Relaxed structures: GeBi2STe3

A uniaxial stress strained a sheet of GeBi2STe3 in its plane, at right angles to a shortest lattice vector. Positive strain is tensile. The atoms and the rest of the lattice relaxed, so that the only stress is the imposed one.

A sheet of GeBi2STe3, +1.5% uniaxial strain in its plane, at right angles to a shortest lattice vector, relaxed in LDA (GPAW):
7
Lattice="0 4.128 0 -3.6419 -2.064 0 0 0 23.8225" pbc="T T F"
Te -3.591 2.064 6.548
Bi -1.179 2.064 8.328
Te -2.415 0 10.424
Bi -0.008 0 12.491
S -1.236 2.064 13.82
Ge -2.458 0 15.594
Te -0.039 0 16.993

A sheet of GeBi2STe3, +3% uniaxial strain in its plane, at right angles to a shortest lattice vector, relaxed in LDA (GPAW):
7
Lattice="0 4.1147 0 -3.6957 -2.0573 0 0 0 23.8225" pbc="T T F"
Te -3.598 2.057 6.583
Bi -1.165 2.057 8.351
Te -2.439 0 10.434
Bi -0.017 0 12.491
S -1.275 2.057 13.801
Ge -2.52 0 15.574
Te -0.073 0 16.964

A sheet of GeBi2STe3, +4.5% uniaxial strain in its plane, at right angles to a shortest lattice vector, relaxed in LDA (GPAW):
7
Lattice="0 4.1022 0 -3.7495 -2.0511 0 0 0 23.8225" pbc="T T F"
Te -3.608 2.051 6.619
Bi -1.153 2.051 8.374
Te -2.465 0 10.444
Bi -0.026 0 12.492
S -1.313 2.051 13.781
Ge -2.579 0 15.554
Te -0.103 0 16.934

A sheet of GeBi2STe3, +4.5% uniaxial strain in its plane, at right angles to a shortest lattice vector, other dimensions held, relaxed in LDA (GPAW):
7
Lattice="0 4.1431 0 -3.7495 -2.0716 0 0 0 23.8225" pbc="T T F"
Te -3.635 2.072 6.648
Bi -1.172 2.072 8.393
Te -2.472 0 10.454
Bi -0.021 0 12.494
S -1.301 2.072 13.767
Ge -2.563 0 15.534
Te -0.083 0 16.907
